Relaxed structures: TiCo4Pt

In TiCo4Pt, every Pt atom was replaced by Ni, Cu or Ir. Each began in the structure of TiCo4Pt, and the atoms and the lattice relaxed within its symmetry.

TiCo4Pt (F-43m), spin-polarized, relaxed in r2SCAN (our DFT code) (doubtful):
{"group": "F-43m", "cell": {"a": 6.665}, "sites": [["Co", "16e", 0.1254, 0.1254, 0.3746], ["Pt", "4d", 0.25, 0.25, 0.75], ["Ti", "4a", 0, 0, 0]]}

TiCo4Pt (F-43m), spin-polarized, relaxed in rev-vdW-DF2 (VASP):
{"group": "F-43m", "cell": {"a": 6.628}, "sites": [["Co", "16e", 0.1245, 0.1245, 0.3755], ["Pt", "4d", 0.25, 0.25, 0.75], ["Ti", "4a", 0, 0, 0]]}

TiCo4Pt (F-43m), spin-polarized, relaxed in mBEEF (VASP) (doubtful):
{"group": "F-43m", "cell": {"a": 6.632}, "sites": [["Co", "16e", 0.1262, 0.1262, 0.3738], ["Pt", "4d", 0.25, 0.25, 0.75], ["Ti", "4a", 0, 0, 0]]}

TiCo4Ni (F-43m), spin-polarized, relaxed in rev-vdW-DF2 (VASP):
{"group": "F-43m", "cell": {"a": 6.527}, "sites": [["Co", "16e", 0.1243, 0.1243, 0.6243], ["Ni", "4c", 0.25, 0.25, 0.25], ["Ti", "4a", 0, 0, 0]]}

TiCo4Ni (F-43m), spin-polarized, relaxed in mBEEF (VASP) (doubtful):
{"group": "F-43m", "cell": {"a": 6.544}, "sites": [["Co", "16e", 0.1252, 0.1252, 0.3748], ["Ni", "4d", 0.25, 0.25, 0.75], ["Ti", "4a", 0, 0, 0]]}

TiCo4Cu (F-43m), spin-polarized, relaxed in r2SCAN (our DFT code) (doubtful):
{"group": "F-43m", "cell": {"a": 6.604}, "sites": [["Co", "16e", 0.1251, 0.1251, 0.6251], ["Cu", "4c", 0.25, 0.25, 0.25], ["Ti", "4a", 0, 0, 0]]}

TiCo4Cu (F-43m), spin-polarized, relaxed in rev-vdW-DF2 (VASP):
{"group": "F-43m", "cell": {"a": 6.543}, "sites": [["Co", "16e", 0.1247, 0.1247, 0.6247], ["Cu", "4c", 0.25, 0.25, 0.25], ["Ti", "4a", 0, 0, 0]]}

TiCo4Cu (F-43m), spin-polarized, relaxed in mBEEF (VASP) (doubtful):
{"group": "F-43m", "cell": {"a": 6.582}, "sites": [["Co", "16e", 0.1257, 0.1257, 0.3743], ["Cu", "4d", 0.25, 0.25, 0.75], ["Ti", "4a", 0, 0, 0]]}

TiCo4Ir (F-43m), spin-polarized, relaxed in r2SCAN (our DFT code) (doubtful):
{"group": "F-43m", "cell": {"a": 6.624}, "sites": [["Co", "16e", 0.1251, 0.1251, 0.6251], ["Ir", "4c", 0.25, 0.25, 0.25], ["Ti", "4a", 0, 0, 0]]}

TiCo4Ir (F-43m), spin-polarized, relaxed in rev-vdW-DF2 (VASP):
{"group": "F-43m", "cell": {"a": 6.595}, "sites": [["Co", "16e", 0.1248, 0.1248, 0.3752], ["Ir", "4d", 0.25, 0.25, 0.75], ["Ti", "4a", 0, 0, 0]]}

TiCo4Ir (F-43m), spin-polarized, relaxed in mBEEF (VASP) (doubtful):
{"group": "F-43m", "cell": {"a": 6.585}, "sites": [["Co", "16e", 0.1255, 0.1255, 0.3745], ["Ir", "4d", 0.25, 0.25, 0.75], ["Ti", "4a", 0, 0, 0]]}

TiCo4Cu (F-43m), held on the lattice of TiCo4Pt, spin-polarized, relaxed in r2SCAN (our DFT code) (doubtful):
{"group": "F-43m", "cell": {"a": 6.665}, "sites": [["Co", "16e", 0.1252, 0.1252, 0.3748], ["Cu", "4d", 0.25, 0.25, 0.75], ["Ti", "4a", 0, 0, 0]]}

TiCo4Cu (F-43m), held on the lattice of TiCo4Pt, spin-polarized, relaxed in PBEsol (our DFT code) (doubtful):
{"group": "F-43m", "cell": {"a": 6.59}, "sites": [["Co", "16e", 0.1247, 0.1247, 0.3753], ["Cu", "4d", 0.25, 0.25, 0.75], ["Ti", "4a", 0, 0, 0]]}

TiCo4Cu (F-43m), held on the lattice of TiCo4Pt, spin-polarized, relaxed in rev-vdW-DF2 (VASP):
{"group": "F-43m", "cell": {"a": 6.627}, "sites": [["Co", "16e", 0.1247, 0.1247, 0.3753], ["Cu", "4d", 0.25, 0.25, 0.75], ["Ti", "4a", 0, 0, 0]]}

TiCo4Cu (F-43m), held on the lattice of TiCo4Pt, spin-polarized, relaxed in mBEEF (VASP) (doubtful):
{"group": "F-43m", "cell": {"a": 6.632}, "sites": [["Co", "16e", 0.1257, 0.1257, 0.3743], ["Cu", "4d", 0.25, 0.25, 0.75], ["Ti", "4a", 0, 0, 0]]}
